Relaxed structures: Zn6S5Te

In Zn6S5Te, one Zn atom in 18 (site 2 of 6) was replaced by Al, Cu or Sb. All runs used one cell of 36 atoms, in which the atoms and the lattice relaxed.

Zn6S5Te (P3m1), relaxed in PBE (VASP):
{"group": "P3m1", "cell": {"a": 3.936, "c": 19.392}, "sites": [["S", "1a", 0, 0, 0.3808], ["S", "1a", 0, 0, 0.7023], ["S", "1b", "1/3", "2/3", 0.22], ["S", "1b", "1/3", "2/3", 0.5415], ["S", "1b", "1/3", "2/3", 0.8629], ["Te", "1a", 0, 0, 0.0442], ["Zn", "1a", 0, 0, 0.1816], ["Zn", "1a", 0, 0, 0.5029], ["Zn", "1a", 0, 0, 0.8244], ["Zn", "1b", "1/3", "2/3", 0.3422], ["Zn", "1b", "1/3", "2/3", 0.6637], ["Zn", "1b", "1/3", "2/3", 0.9835]]}

Al substituting for Zn (site 2 of 6) in Zn6S5Te (P3m1), 1 in 18, relaxed in PBE (VASP):
{"group": "P31m", "cell": {"a": 6.861, "c": 19.432}, "sites": [["Al", "1a", 0, 0, 0.8244], ["S", "1a", 0, 0, 0.3802], ["S", "1a", 0, 0, 0.7052], ["S", "2b", "1/3", "2/3", 0.3809], ["S", "2b", "1/3", "2/3", 0.7015], ["S", "3c", 0, 0.6654, 0.22], ["S", "3c", 0, 0.6679, 0.5414], ["S", "3c", 0, 0.6779, 0.862], ["Te", "1a", 0, 0, 0.0469], ["Te", "2b", "1/3", "2/3", 0.0425], ["Zn", "1a", 0, 0, 0.1855], ["Zn", "1a", 0, 0, 0.5018], ["Zn", "2b", "1/3", "2/3", 0.1822], ["Zn", "2b", "1/3", "2/3", 0.5027], ["Zn", "2b", "1/3", "2/3", 0.823], ["Zn", "3c", 0, 0.662, 0.6624], ["Zn", "3c", 0, 0.6659, 0.3424], ["Zn", "3c", 0, 0.6716, 0.9851]]}

Cu substituting for Zn (site 2 of 6) in Zn6S5Te (P3m1), 1 in 18, relaxed in PBE (VASP):
{"group": "P31m", "cell": {"a": 6.755, "c": 19.506}, "sites": [["Cu", "1a", 0, 0, 0.823], ["S", "1a", 0, 0, 0.3816], ["S", "1a", 0, 0, 0.7036], ["S", "2b", "1/3", "2/3", 0.3813], ["S", "2b", "1/3", "2/3", 0.7023], ["S", "3c", 0, 0.6663, 0.5418], ["S", "3c", 0, 0.667, 0.2209], ["S", "3c", 0, 0.6713, 0.8611], ["Te", "1a", 0, 0, 0.0444], ["Te", "2b", "1/3", "2/3", 0.0452], ["Zn", "1a", 0, 0, 0.183], ["Zn", "1a", 0, 0, 0.5047], ["Zn", "2b", "1/3", "2/3", 0.1839], ["Zn", "2b", "1/3", "2/3", 0.5043], ["Zn", "2b", "1/3", "2/3", 0.8237], ["Zn", "3c", 0, 0.6652, 0.9767], ["Zn", "3c", 0, 0.667, 0.344], ["Zn", "3c", 0, 0.6713, 0.6648]]}

Sb substituting for Zn (site 2 of 6) in Zn6S5Te (P3m1), 1 in 18, spin-polarized, relaxed in PBE (VASP):
{"group": "P31m", "cell": {"a": 6.879, "c": 19.571}, "sites": [["S", "1a", 0, 0, 0.3806], ["S", "1a", 0, 0, 0.693], ["S", "2b", "1/3", "2/3", 0.3785], ["S", "2b", "1/3", "2/3", 0.6975], ["S", "3c", 0, 0.6119, 0.8679], ["S", "3c", 0, 0.6641, 0.5374], ["S", "3c", 0, 0.6693, 0.2208], ["Sb", "1a", 0, 0, 0.8528], ["Te", "1a", 0, 0, 0.039], ["Te", "2b", "1/3", "2/3", 0.0506], ["Zn", "1a", 0, 0, 0.1786], ["Zn", "1a", 0, 0, 0.5025], ["Zn", "2b", "1/3", "2/3", 0.187], ["Zn", "2b", "1/3", "2/3", 0.4997], ["Zn", "2b", "1/3", "2/3", 0.8163], ["Zn", "3c", 0, 0.6522, 0.9878], ["Zn", "3c", 0, 0.6689, 0.3423], ["Zn", "3c", 0, 0.6716, 0.6587]]}
